Relaxed structures: In3Ga3P2As4

In In3Ga3P2As4, one In atom in 9 (next to 4 P) was replaced by Si, Cd or Hg. All runs used one cell of 36 atoms, in which the atoms and the lattice relaxed.

In3Ga3P2As4 (P3m1), relaxed in N12 (VASP):
{"group": "P3m1", "cell": {"a": 4.078, "c": 20.188}, "sites": [["As", "1a", 0, 0, 0.2914], ["As", "1a", 0, 0, 0.6314], ["As", "1b", "1/3", "2/3", 0.1302], ["As", "1b", "1/3", "2/3", 0.4517], ["Ga", "1a", 0, 0, 0.1694], ["Ga", "1b", "1/3", "2/3", 0.3306], ["Ga", "1b", "1/3", "2/3", 0.6704], ["In", "1a", 0, 0, 0.5015], ["In", "1a", 0, 0, 0.831], ["In", "1b", "1/3", "2/3", 0.9998], ["P", "1a", 0, 0, 0.9563], ["P", "1b", "1/3", "2/3", 0.7872]]}

In3Ga3P2As4 (P3m1), relaxed in HSE06 (our DFT code):
{"group": "P3m1", "cell": {"a": 4.109, "c": 20.33}, "sites": [["As", "1a", 0, 0, 0.2916], ["As", "1a", 0, 0, 0.631], ["As", "1c", "2/3", "1/3", 0.1306], ["As", "1c", "2/3", "1/3", 0.4515], ["Ga", "1a", 0, 0, 0.1697], ["Ga", "1c", "2/3", "1/3", 0.3305], ["Ga", "1c", "2/3", "1/3", 0.6702], ["In", "1a", 0, 0, 0.501], ["In", "1a", 0, 0, 0.8309], ["In", "1c", "2/3", "1/3", 0.0003], ["P", "1a", 0, 0, 0.9565], ["P", "1c", "2/3", "1/3", 0.7871]]}

Si substituting for In (next to 4 P) in In3Ga3P2As4 (P3m1), 1 in 9, relaxed in r2SCAN (our DFT code):
{"group": "P31m", "cell": {"a": 7.088, "c": 20.148}, "sites": [["As", "1a", 0, 0, 0.293], ["As", "1a", 0, 0, 0.6283], ["As", "2b", "1/3", "2/3", 0.2901], ["As", "2b", "1/3", "2/3", 0.637], ["As", "3c", 0, 0.3295, 0.1292], ["As", "3c", 0, 0.3379, 0.4518], ["Ga", "1a", 0, 0, 0.1708], ["Ga", "2b", "1/3", "2/3", 0.1673], ["Ga", "3c", 0, 0.324, 0.672], ["Ga", "3c", 0, 0.3358, 0.3297], ["In", "1a", 0, 0, 0.4973], ["In", "2b", "1/3", "2/3", 0.5046], ["In", "2b", "1/3", "2/3", 0.8309], ["In", "3c", 0, 0.3293, 0.9984], ["P", "1a", 0, 0, 0.9438], ["P", "2b", "1/3", "2/3", 0.9564], ["P", "3c", 0, 0.3021, 0.7912], ["Si", "1a", 0, 0, 0.8303]]}

Si substituting for In (next to 4 P) in In3Ga3P2As4 (P3m1), 1 in 9, relaxed in PBEsol (our DFT code):
{"group": "P31m", "cell": {"a": 7.065, "c": 20.079}, "sites": [["As", "1a", 0, 0, 0.2933], ["As", "1a", 0, 0, 0.628], ["As", "2b", "1/3", "2/3", 0.2899], ["As", "2b", "1/3", "2/3", 0.6373], ["As", "3c", 0, 0.3293, 0.129], ["As", "3c", 0, 0.3386, 0.4519], ["Ga", "1a", 0, 0, 0.1708], ["Ga", "2b", "1/3", "2/3", 0.1668], ["Ga", "3c", 0, 0.324, 0.6721], ["Ga", "3c", 0, 0.3361, 0.3296], ["In", "1a", 0, 0, 0.497], ["In", "2b", "1/3", "2/3", 0.5052], ["In", "2b", "1/3", "2/3", 0.831], ["In", "3c", 0, 0.3292, 0.9982], ["P", "1a", 0, 0, 0.9442], ["P", "2b", "1/3", "2/3", 0.9564], ["P", "3c", 0, 0.303, 0.7913], ["Si", "1a", 0, 0, 0.8305]]}

Si substituting for In (next to 4 P) in In3Ga3P2As4 (P3m1), 1 in 9, relaxed in N12 (VASP):
{"group": "P31m", "cell": {"a": 7.046, "c": 19.995}, "sites": [["As", "1a", 0, 0, 0.2923], ["As", "1a", 0, 0, 0.6285], ["As", "2b", "1/3", "2/3", 0.2903], ["As", "2b", "1/3", "2/3", 0.6378], ["As", "3c", 0, 0.3301, 0.1283], ["As", "3c", 0, 0.3382, 0.4523], ["Ga", "1a", 0, 0, 0.1693], ["Ga", "2b", "1/3", "2/3", 0.167], ["Ga", "3c", 0, 0.3235, 0.6728], ["Ga", "3c", 0, 0.3353, 0.3298], ["In", "1a", 0, 0, 0.4973], ["In", "2b", "1/3", "2/3", 0.5053], ["In", "2b", "1/3", "2/3", 0.8307], ["In", "3c", 0, 0.3297, 0.9971], ["P", "1a", 0, 0, 0.9436], ["P", "2b", "1/3", "2/3", 0.9558], ["P", "3c", 0, 0.3009, 0.7921], ["Si", "1a", 0, 0, 0.8307]]}

Si substituting for In (next to 4 P) in In3Ga3P2As4 (P3m1), 1 in 9, relaxed in HSE06 (our DFT code):
{"group": "P31m", "cell": {"a": 7.106, "c": 20.116}, "sites": [["As", "1a", 0, 0, 0.293], ["As", "1a", 0, 0, 0.6287], ["As", "2b", "1/3", "2/3", 0.2902], ["As", "2b", "1/3", "2/3", 0.6372], ["As", "3c", 0, 0.3296, 0.1287], ["As", "3c", 0, 0.3378, 0.4524], ["Ga", "1a", 0, 0, 0.1704], ["Ga", "2b", "1/3", "2/3", 0.1668], ["Ga", "3c", 0, 0.3241, 0.6721], ["Ga", "3c", 0, 0.3357, 0.3297], ["In", "1a", 0, 0, 0.4975], ["In", "2b", "1/3", "2/3", 0.5047], ["In", "2b", "1/3", "2/3", 0.8307], ["In", "3c", 0, 0.3298, 0.9976], ["P", "1a", 0, 0, 0.9442], ["P", "2b", "1/3", "2/3", 0.9563], ["P", "3c", 0, 0.3023, 0.7918], ["Si", "1a", 0, 0, 0.8303]]}

Cd substituting for In (next to 4 P) in In3Ga3P2As4 (P3m1), 1 in 9, relaxed in r2SCAN (our DFT code):
{"group": "P31m", "cell": {"a": 7.083, "c": 20.415}, "sites": [["As", "1a", 0, 0, 0.2907], ["As", "1a", 0, 0, 0.632], ["As", "2b", "1/3", "2/3", 0.2914], ["As", "2b", "1/3", "2/3", 0.6304], ["As", "3c", 0, 0.3322, 0.4504], ["As", "3c", 0, 0.3344, 0.1308], ["Cd", "1a", 0, 0, 0.8325], ["Ga", "1a", 0, 0, 0.169], ["Ga", "2b", "1/3", "2/3", 0.1699], ["Ga", "3c", 0, 0.3328, 0.3302], ["Ga", "3c", 0, 0.3354, 0.6719], ["In", "1a", 0, 0, 0.5035], ["In", "2b", "1/3", "2/3", 0.5019], ["In", "2b", "1/3", "2/3", 0.8302], ["In", "3c", 0, 0.3315, 0.0003], ["P", "1a", 0, 0, 0.9568], ["P", "2b", "1/3", "2/3", 0.9557], ["P", "3c", 0, 0.3329, 0.7862]]}

Cd substituting for In (next to 4 P) in In3Ga3P2As4 (P3m1), 1 in 9, relaxed in PBEsol (our DFT code):
{"group": "P31m", "cell": {"a": 7.057, "c": 20.341}, "sites": [["As", "1a", 0, 0, 0.2904], ["As", "1a", 0, 0, 0.6325], ["As", "2b", "1/3", "2/3", 0.2911], ["As", "2b", "1/3", "2/3", 0.6309], ["As", "3c", 0, 0.3321, 0.4505], ["As", "3c", 0, 0.3343, 0.1303], ["Cd", "1a", 0, 0, 0.8324], ["Ga", "1a", 0, 0, 0.1686], ["Ga", "2b", "1/3", "2/3", 0.1695], ["Ga", "3c", 0, 0.3328, 0.3301], ["Ga", "3c", 0, 0.3354, 0.6722], ["In", "1a", 0, 0, 0.5041], ["In", "2b", "1/3", "2/3", 0.5024], ["In", "2b", "1/3", "2/3", 0.8301], ["In", "3c", 0, 0.3313, 0.9999], ["P", "1a", 0, 0, 0.956], ["P", "2b", "1/3", "2/3", 0.9556], ["P", "3c", 0, 0.3314, 0.7869]]}

Cd substituting for In (next to 4 P) in In3Ga3P2As4 (P3m1), 1 in 9, relaxed in N12 (VASP):
{"group": "P31m", "cell": {"a": 7.045, "c": 20.267}, "sites": [["As", "1a", 0, 0, 0.2905], ["As", "1a", 0, 0, 0.6328], ["As", "2b", "1/3", "2/3", 0.2908], ["As", "2b", "1/3", "2/3", 0.6314], ["As", "3c", 0, 0.3325, 0.451], ["As", "3c", 0, 0.3342, 0.1294], ["Cd", "1a", 0, 0, 0.8322], ["Ga", "1a", 0, 0, 0.1683], ["Ga", "2b", "1/3", "2/3", 0.1688], ["Ga", "3c", 0, 0.3331, 0.3303], ["Ga", "3c", 0, 0.3353, 0.6733], ["In", "1a", 0, 0, 0.504], ["In", "2b", "1/3", "2/3", 0.5028], ["In", "2b", "1/3", "2/3", 0.8301], ["In", "3c", 0, 0.3315, 0.9986], ["P", "1a", 0, 0, 0.9563], ["P", "2b", "1/3", "2/3", 0.9552], ["P", "3c", 0, 0.3333, 0.7876]]}

Cd substituting for In (next to 4 P) in In3Ga3P2As4 (P3m1), 1 in 9, relaxed in HSE06 (our DFT code):
{"group": "P31m", "cell": {"a": 7.097, "c": 20.41}, "sites": [["As", "1a", 0, 0, 0.2907], ["As", "1a", 0, 0, 0.632], ["As", "2b", "1/3", "2/3", 0.2914], ["As", "2b", "1/3", "2/3", 0.6304], ["As", "3c", 0, 0.3322, 0.4508], ["As", "3c", 0, 0.3344, 0.1304], ["Cd", "1a", 0, 0, 0.8326], ["Ga", "1a", 0, 0, 0.1687], ["Ga", "2b", "1/3", "2/3", 0.1696], ["Ga", "3c", 0, 0.3328, 0.3301], ["Ga", "3c", 0, 0.3355, 0.672], ["In", "1a", 0, 0, 0.5035], ["In", "2b", "1/3", "2/3", 0.5019], ["In", "2b", "1/3", "2/3", 0.8302], ["In", "3c", 0, 0.3316, 0], ["P", "1a", 0, 0, 0.9571], ["P", "2b", "1/3", "2/3", 0.9558], ["P", "3c", 0, 0.3335, 0.7866]]}

Hg substituting for In (next to 4 P) in In3Ga3P2As4 (P3m1), 1 in 9, relaxed in r2SCAN (our DFT code):
{"group": "P31m", "cell": {"a": 7.082, "c": 20.407}, "sites": [["As", "1a", 0, 0, 0.2908], ["As", "1a", 0, 0, 0.6317], ["As", "2b", "1/3", "2/3", 0.2914], ["As", "2b", "1/3", "2/3", 0.6305], ["As", "3c", 0, 0.3324, 0.4505], ["As", "3c", 0, 0.3343, 0.1307], ["Ga", "1a", 0, 0, 0.1692], ["Ga", "2b", "1/3", "2/3", 0.17], ["Ga", "3c", 0, 0.3329, 0.3302], ["Ga", "3c", 0, 0.3347, 0.6716], ["Hg", "1a", 0, 0, 0.8335], ["In", "1a", 0, 0, 0.5031], ["In", "2b", "1/3", "2/3", 0.5018], ["In", "2b", "1/3", "2/3", 0.8302], ["In", "3c", 0, 0.3321, 0.0004], ["P", "1a", 0, 0, 0.9568], ["P", "2b", "1/3", "2/3", 0.9556], ["P", "3c", 0, 0.3314, 0.7862]]}

Hg substituting for In (next to 4 P) in In3Ga3P2As4 (P3m1), 1 in 9, relaxed in PBEsol (our DFT code):
{"group": "P31m", "cell": {"a": 7.057, "c": 20.335}, "sites": [["As", "1a", 0, 0, 0.2905], ["As", "1a", 0, 0, 0.6322], ["As", "2b", "1/3", "2/3", 0.2912], ["As", "2b", "1/3", "2/3", 0.6309], ["As", "3c", 0, 0.3323, 0.4506], ["As", "3c", 0, 0.3342, 0.1303], ["Ga", "1a", 0, 0, 0.1687], ["Ga", "2b", "1/3", "2/3", 0.1695], ["Ga", "3c", 0, 0.3328, 0.3301], ["Ga", "3c", 0, 0.3348, 0.672], ["Hg", "1a", 0, 0, 0.8331], ["In", "1a", 0, 0, 0.5037], ["In", "2b", "1/3", "2/3", 0.5023], ["In", "2b", "1/3", "2/3", 0.8302], ["In", "3c", 0, 0.3317, 0], ["P", "1a", 0, 0, 0.956], ["P", "2b", "1/3", "2/3", 0.9555], ["P", "3c", 0, 0.3304, 0.7869]]}

Hg substituting for In (next to 4 P) in In3Ga3P2As4 (P3m1), 1 in 9, relaxed in N12 (VASP):
{"group": "P31m", "cell": {"a": 7.044, "c": 20.267}, "sites": [["As", "1a", 0, 0, 0.2907], ["As", "1a", 0, 0, 0.6323], ["As", "2b", "1/3", "2/3", 0.2912], ["As", "2b", "1/3", "2/3", 0.6311], ["As", "3c", 0, 0.3325, 0.4511], ["As", "3c", 0, 0.3344, 0.1298], ["Ga", "1a", 0, 0, 0.1686], ["Ga", "2b", "1/3", "2/3", 0.1692], ["Ga", "3c", 0, 0.333, 0.3304], ["Ga", "3c", 0, 0.3349, 0.6722], ["Hg", "1a", 0, 0, 0.8333], ["In", "1a", 0, 0, 0.5036], ["In", "2b", "1/3", "2/3", 0.5025], ["In", "2b", "1/3", "2/3", 0.83], ["In", "3c", 0, 0.3325, 0.9991], ["P", "1a", 0, 0, 0.9572], ["P", "2b", "1/3", "2/3", 0.9552], ["P", "3c", 0, 0.3329, 0.7869]]}

Hg substituting for In (next to 4 P) in In3Ga3P2As4 (P3m1), 1 in 9, relaxed in HSE06 (our DFT code):
{"group": "P31m", "cell": {"a": 7.095, "c": 20.402}, "sites": [["As", "1a", 0, 0, 0.2908], ["As", "1a", 0, 0, 0.6317], ["As", "2b", "1/3", "2/3", 0.2914], ["As", "2b", "1/3", "2/3", 0.6305], ["As", "3c", 0, 0.3325, 0.4509], ["As", "3c", 0, 0.3343, 0.1304], ["Ga", "1a", 0, 0, 0.1688], ["Ga", "2b", "1/3", "2/3", 0.1696], ["Ga", "3c", 0, 0.3329, 0.3302], ["Ga", "3c", 0, 0.3348, 0.6718], ["Hg", "1a", 0, 0, 0.8332], ["In", "1a", 0, 0, 0.503], ["In", "2b", "1/3", "2/3", 0.5018], ["In", "2b", "1/3", "2/3", 0.8304], ["In", "3c", 0, 0.3318, 0], ["P", "1a", 0, 0, 0.9568], ["P", "2b", "1/3", "2/3", 0.9558], ["P", "3c", 0, 0.3319, 0.7867]]}
